Relaxed structures: TiSi2

A uniaxial stress strained TiSi2 along [100]. Positive strain is tensile. The atoms and the rest of the lattice relaxed, so that the only stress is the imposed one.

TiSi2 (Fddd), -2.4% uniaxial strain along [100], relaxed in LDA (GPAW):
{"group": "Fddd", "origin": 2, "cell": {"a": 4.621, "b": 8.157, "c": 8.485}, "sites": [["Si", "16f", 0.125, 0.2889, 0.125], ["Ti", "8b", 0.125, 0.125, 0.625]]}

TiSi2 (Fddd), -1.2% uniaxial strain along [100], relaxed in LDA (GPAW):
{"group": "Fddd", "origin": 2, "cell": {"a": 4.678, "b": 8.146, "c": 8.465}, "sites": [["Si", "16f", 0.125, 0.289, 0.125], ["Ti", "8b", 0.125, 0.125, 0.625]]}

TiSi2 (Fddd), +1.2% uniaxial strain along [100], relaxed in LDA (GPAW):
{"group": "Fddd", "origin": 2, "cell": {"a": 4.792, "b": 8.128, "c": 8.425}, "sites": [["Si", "16f", 0.125, 0.2895, 0.125], ["Ti", "8b", 0.125, 0.125, 0.625]]}

TiSi2 (Fddd), +2.4% uniaxial strain along [100], relaxed in LDA (GPAW):
{"group": "Fddd", "origin": 2, "cell": {"a": 4.848, "b": 8.121, "c": 8.407}, "sites": [["Si", "16f", 0.125, 0.2898, 0.125], ["Ti", "8b", 0.125, 0.125, 0.625]]}

TiSi2 (Fddd), +2.4% uniaxial strain along [100], other dimensions held, relaxed in LDA (GPAW):
{"group": "Fddd", "origin": 2, "cell": {"a": 4.848, "b": 8.137, "c": 8.444}, "sites": [["Si", "16f", 0.125, 0.2897, 0.125], ["Ti", "8b", 0.125, 0.125, 0.625]]}
